Crystal record: BeMg3TeS3 (Cm)

BeMg3TeS3 was built from BeCd3Te4 (Cm; itself made from CdTe by substitution) by replacing Cd by Mg, then replacing 75% of the Te by S in an ordered pattern.

Structure relaxed by r2SCAN in our DFT code. Also run on that structure: the hybrid HSE06 (VASP). Relaxed separately: PBEsol (our DFT code).

Computing times, on virtual CPUs of a shared AMD EPYC server
Method | k-points | One run
r2SCAN (our DFT code) | 7×7×4 | 69 s on 1 CPU
PBEsol (our DFT code) | 7×7×4 | 45 s on 1 CPU
v2-sregTM (VASP) | 7×7×4 | not given
HSE06 (VASP) | 4×4×2 | not given
One run is the wall time to compute the 8-atom cell from scratch, at fixed geometry with those k-points, plus any analysis of its bands, orbitals and charges, which differs between methods.

Spin-orbit coupling is left out of the properties listed below, though the crystal holds Te. The formation energy's elemental references include the S8 molecule.

Property | r2SCAN | HSE06 | PBEsol
Band gap (eV) | 2.11 | 2.41 | 1.41
Formation energy (eV/atom) | −1.263 | n/a | −1.061
Volume per atom (Å³) | 22.81 | n/a | 22.49
Mean static permittivity | 9.0 | n/a | 8.6
Bulk modulus (GPa) | n/a | n/a | 55
Harmonic-mean electron mass (m_e) | 0.291 | n/a | 0.257

In r2SCAN the gap is nearly direct; the valence edge is mainly Te p; the conduction edge is mainly Mg s, S s and Be s.

At 0 K, r2SCAN finds no imaginary vibration at the zone centre. Its r2SCAN energy of mixing from BeMg3Te4 and BeMg3S4 in the Cm structure is +79 meV/atom.

data_BeMg3TeS3
_symmetry_space_group_name_H-M 'Cm'
_symmetry_Int_Tables_number 8
_cell_length_a 13.582
_cell_length_b 3.977
_cell_length_c 6.862
_cell_angle_alpha 90
_cell_angle_beta 100.06
_cell_angle_gamma 90
loop_
_atom_site_label
_atom_site_fract_x
_atom_site_fract_y
_atom_site_fract_z
Be1 0.9829 0 0.0033
Mg1 0.5075 0 0.5038
Mg2 0.2593 0 0.7368
Mg3 0.7604 0 0.2644
S1 0.6919 0 0.563
Te1 0.1641 0 0.0493
S2 0.9427 0 0.2946
S3 0.4412 0 0.8349

Be has 3 S at 2.16 to 2.32 and 1 Te at 2.43 Å.